Orthorhombic YSc2AlN4 from first principles

This crystal was built from YSc2AlN4 (Pmm2; itself made from ScN by substitution) by rearranging the Sc and Y atoms into a pattern of space group Fmmm.

How was it computed?
VASP relaxed the cell in PBEsol, with PBE PAW potentials (N, Al, Sc_sv, Y_sv), a 520 eV cutoff, Gaussian smearing of 0.02 eV. A copy was also relaxed with the machine-learned potential PET-OMat-S.

Computing times, on virtual CPUs of a shared server
Method | k-points | One run
PBEsol (VASP) | 5×5×5 | 4.2 min on 2 CPUs
PET-OMat-S | n/a | 1.1 s on 1 CPU
One run is the wall time to compute the 16-atom cell from scratch, at fixed geometry with those k-points, plus any analysis of its bands, orbitals and charges, which differs between methods.

A machine-learned potential finds that this structure, once disturbed, distorts and gains at least 5 meV per atom.

What does the calculation predict?
Band gap (eV): PBEsol gives 0.26
Formation energy (eV/atom): PBEsol gives −1.676, PET-OMat-S gives −1.564
Volume per atom (Å³): PBEsol gives 11.44, PET-OMat-S gives 11.76
Bulk modulus (GPa): PET-OMat-S gives 186

The PBEsol gap is so narrow that the bands may be crossed or inverted.

What is known of its stability?
At 0 K, PET-OMat-S finds it unstable, with imaginary vibration at the zone centre (down to 203i cm⁻¹). In PBEsol another ordering, of space group Pmmm, lies 55 meV/atom lower.

Where are the atoms?
{"space_group": "Fmmm (No. 69)", "abc_angstrom": [6.371, 9.047, 12.698], "angles": [90, 90, 90], "sites": [["N", "16m", 0, 0.2443, 0.118], ["N", "8d", 0.25, 0, 0.25], ["N", "8g", 0.2357, 0, 0], ["Al", "8e", 0.25, 0.25, 0], ["Sc", "8i", 0, 0, 0.1216], ["Y", "8i", 0, 0, 0.3775], ["Sc", "8f", 0.25, 0.25, 0.25]]}